Relaxed structures: Ti2CN

In Ti2CN, one C atom in 7 was replaced by B or O. All runs used one cell of 28 atoms, in which the atoms and the lattice relaxed.

B substituting for C in Ti2CN (R-3m), 1 in 7, relaxed in PBEsol (VASP):
{"group": "R-3", "cell": {"a": 7.962, "c": 14.805}, "sites": [["B", "3a", 0, 0, 0], ["C", "18f", 0.0471, 0.2376, 0.6667], ["N", "3b", 0, 0, 0.5], ["N", "18f", 0.0485, 0.2387, 0.1668], ["Ti", "6c", 0, 0, 0.2508], ["Ti", "18f", 0.0476, 0.2378, 0.4159], ["Ti", "18f", 0.048, 0.2414, 0.9156]]}

O substituting for C in Ti2CN (R-3m), 1 in 7, relaxed in PBEsol (VASP):
{"group": "R-3", "cell": {"a": 7.945, "c": 14.724}, "sites": [["C", "18f", 0.0488, 0.809, 0.6669], ["N", "3b", 0, 0, 0.5], ["N", "18f", 0.0463, 0.8088, 0.1663], ["O", "3a", 0, 0, 0], ["Ti", "6c", 0, 0, 0.2512], ["Ti", "18f", 0.0464, 0.8008, 0.9149], ["Ti", "18f", 0.0468, 0.8087, 0.4157]]}
